HfW2MoN4 (P2/m)

HfW2MoN4 was derived from ZrW2MoN4 (P2/m; itself made from MoN by substitution) by replacing Zr by Hf.

Method
VASP relaxed the cell in PBEsol, with PBE PAW potentials (N, Mo_sv, Hf_pv, W_sv), a 520 eV cutoff, Gaussian smearing of 0.1 eV. A copy was also relaxed with the machine-learned potential PET-MAD-S 1.6.

Computing times, on virtual CPUs of a shared server
Method | k-points | One run
PBEsol (VASP) | 8×14×7 | 3.8 min on 2 CPUs
r2SCAN (VASP) | 8×14×7 | 3 min on 4 CPUs
PET-MAD-S 1.6 | n/a | under 1 s on 1 CPU
One run is the wall time to compute the 8-atom cell from scratch, at fixed geometry with those k-points, plus any analysis of its bands, orbitals and charges, which differs between methods.

A machine-learned potential finds that this structure, once disturbed, distorts and gains at least 6 meV per atom. The density of states is a broadened average over interpolated bands, and can be 20% or more from the value at the Fermi level itself.

Properties
Property | Method and value
Formation energy (eV/atom) | PBEsol gives −0.782, PET-MAD-S 1.6 gives −0.679
Volume per atom (Å³) | PBEsol gives 10.28, PET-MAD-S 1.6 gives 10.46
Bulk modulus (GPa) | PET-MAD-S 1.6 gives 314
Density of states at E_F (states/eV per atom) | PBEsol gives 0.40

It has no band gap in PBEsol, and the states at the Fermi level are mainly W d and Mo d. Local-orbital LDA in the program SIESTA disagrees on the formation energy, giving −1.244 eV/atom.

Stability
At 0 K, PET-MAD-S 1.6 finds it unstable, with imaginary vibration at the zone centre (down to 211i cm⁻¹).

Structure
The crystal is monoclinic (P2/m). Its primitive cell in extended XYZ format, in Å:
8
Lattice="4.9581 0 0.0057 0 2.8823 0 -0.0054 0 5.7528" pbc="T T T"
N 4.167 1.441 1.462
N 0.785 1.441 4.297
N 1.623 0 1.468
N 3.329 0 4.29
Hf 2.479 1.441 0.003
Mo 2.476 1.441 2.879
W 0 0 0
W -0.003 0 2.876